Relaxed structures: AgGaS2

In AgGaS2, one S atom in 16 was replaced by N or I. All runs used one cell of 32 atoms, in which the atoms and the lattice relaxed.

N substituting for S in AgGaS2 (I-42d), 1 in 16, spin-polarized, relaxed in PBEsol (VASP):
32
Lattice="-0.0699 7.9109 0.0146 7.9109 -0.07 0.0092 -3.9463 -3.9392 -10.3666" pbc="T T T"
Ag -0.17 0.888 -10.315
Ga 3.859 0.949 -10.298
Ga -0.269 -3.068 -10.177
Ag -3.715 -2.953 -9.935
S 1.795 -2.843 -9.118
N -1.753 -3.254 -9.036
S 1.97 0.864 -9.024
S -2.234 1.109 -8.941
Ag -2.054 -1.293 -8.136
Ga -2.009 3.172 -7.881
Ga 1.886 -1.026 -7.752
Ag 1.947 3.003 -7.732
S -0.062 -0.887 -6.556
S 3.807 -1.134 -6.516
S -0.2 2.895 -6.475
S 4.069 3.11 -6.465
Ga -0.147 0.995 -5.224
Ag 3.858 0.974 -5.206
Ga 3.859 4.945 -5.139
Ag -0.129 4.988 -5.117
S 1.731 1.086 -3.918
S 5.942 0.835 -3.842
S 1.982 4.794 -3.839
S 5.691 5.045 -3.763
Ag 1.789 6.905 -2.561
Ga 5.853 -0.988 -2.471
Ga 1.832 2.917 -2.541
Ag 5.804 2.917 -2.477
S 3.669 2.706 -1.217
S 0.002 3.038 -1.177
S 3.883 6.974 -1.203
S -0.246 6.907 -1.134

I substituting for S in AgGaS2 (I-42d), 1 in 16, relaxed in PBEsol (VASP):
32
Lattice="0.028 8.0488 -0.0295 8.0487 0.0281 -0.035 -4.0085 -4.0012 -10.7107" pbc="T T T"
Ag 0.007 1.127 -10.7
Ga 3.971 1.06 -10.748
S 2.122 0.896 -9.379
S -2.154 1.167 -9.426
I -1.98 -3.079 -9.346
S 1.822 -2.877 -9.299
Ag 1.891 3.01 -8.056
Ga 1.959 -0.955 -8.011
Ga -2.136 2.751 -7.765
Ag -2.137 -0.643 -7.744
S 0.086 -0.851 -6.654
S 3.799 -1.131 -6.632
S -0.16 2.858 -6.614
S 3.983 3.135 -6.641
Ag -0.014 5.052 -5.395
Ga 0.009 0.991 -5.274
Ag 4.007 1.008 -5.321
Ga 3.971 5.039 -5.329
S 5.903 5.144 -4.089
S 6.152 0.87 -4.025
S 1.879 1.12 -3.958
S 2.085 4.937 -4.022
Ga 6.033 7.013 -2.771
Ag 6.016 3.015 -2.727
Ga 1.985 3.051 -2.717
Ag 1.972 7.036 -2.648
S 3.889 3.038 -1.405
S 0.106 3.194 -1.383
S -0.173 6.907 -1.357
S 4.166 7.181 -1.43
Ag 7.64 1.108 -0.272
Ga 4.247 1.107 -0.248
